Relaxed structures: GaBS2

The amount of C in strained GaBS2 was varied, by putting it in place of one B atom in cells of 32 and 16 atoms. In each cell the atoms and the lattice normal to the strained plane relaxed.

GaBS2 (P-6m2), under -1.2% of biaxial strain in the (0001) plane (on the ordered crystal's own axes), relaxed in rev-vdW-DF2 (VASP):
{"group": "P-6m2", "cell": {"a": 3.247, "c": 14.819}, "sites": [["B", "2g", 0, 0, 0.0581], ["Ga", "2h", "1/3", "2/3", 0.4178], ["S", "2g", 0, 0, 0.3328], ["S", "2h", "1/3", "2/3", 0.1137]]}

C substituting for B in GaBS2 (P-6m2), under -1.2% of biaxial strain in the (0001) plane (on the ordered crystal's own axes), 12.5% C, spin-polarized, relaxed in rev-vdW-DF2 (VASP):
32
Lattice="-3.2473 5.6245 0 -3.2473 -5.6245 -0.0176 0.044 0.0254 14.7707" pbc="T T T"
B -4.756 -2.746 0.808
B -3.245 0.031 0.823
B -4.843 2.799 0.823
B -0.011 -0.006 0.877
S -3.207 1.898 1.608
S -3.219 -3.752 1.668
S -4.859 -0.912 1.668
S -1.634 -0.943 1.663
S -4.85 -2.8 4.883
S -6.47 0.014 4.878
S -3.224 0.014 4.89
S -4.847 2.825 4.89
Ga -3.228 -3.739 6.142
Ga -4.852 -0.926 6.142
Ga -1.601 -0.925 6.149
Ga -3.229 1.885 6.156
Ga -3.235 -3.74 8.579
Ga -4.856 -0.932 8.579
Ga -1.606 -0.927 8.586
Ga -3.236 1.881 8.593
S -1.616 -2.802 9.841
S -3.235 0.001 9.841
S 0.015 0.009 9.856
S -1.616 2.817 9.854
S -3.488 1.735 12.932
S -3.29 -3.615 13.146
S -4.776 -1.042 13.146
S -1.571 -0.907 13.072
B -0.026 -0.015 13.936
B -3.256 0.052 13.869
B -4.831 2.778 13.869
C -4.513 -2.606 14.039

C substituting for B in GaBS2 (P-6m2), under -1.2% of biaxial strain in the (0001) plane (on the ordered crystal's own axes), 25% C, relaxed in rev-vdW-DF2 (VASP):
16
Lattice="-1.6236 2.8122 -0.0131 -1.6236 -2.8122 0 0.1307 -0.0754 29.3934" pbc="T T T"
B -0.026 0.012 0.882
S -1.653 -0.924 1.702
S -0.03 0.014 4.953
Ga -1.659 -0.92 6.207
Ga -1.668 -0.915 8.644
S -0.049 0.025 9.907
S -1.777 -0.852 13.054
C -2.981 -0.157 13.898
B -3.074 -0.103 15.456
S -1.487 -1.019 16.284
S -3.133 -0.07 19.514
Ga -1.514 -1.004 20.781
Ga -1.521 -1 23.218
S 0.097 -0.059 24.481
S -1.51 -1.007 27.724
B 0.111 -0.067 28.553
